Relaxed structures: Cu4GaAl7

In Cu4GaAl7, every Cu atom was replaced by Ni, Zn, Ag or Au. Each began in the structure of Cu4GaAl7, and the atoms and the lattice relaxed within its symmetry.

Ag4GaAl7 (R3m), held on the lattice of Cu4GaAl7, relaxed in PBEsol (VASP):
{"group": "R3m", "cell": {"a": 4.049, "c": 39.681}, "sites": [["Ag", "3a", 0, 0, 0.1249], ["Ag", "3a", 0, 0, 0.3749], ["Ag", "3a", 0, 0, 0.6254], ["Ag", "3a", 0, 0, 0.8748], ["Al", "3a", 0, 0, 0.0624], ["Al", "3a", 0, 0, 0.1874], ["Al", "3a", 0, 0, 0.3123], ["Al", "3a", 0, 0, 0.4374], ["Al", "3a", 0, 0, 0.5627], ["Al", "3a", 0, 0, 0.6879], ["Al", "3a", 0, 0, 0.8124], ["Ga", "3a", 0, 0, 0.9374]]}
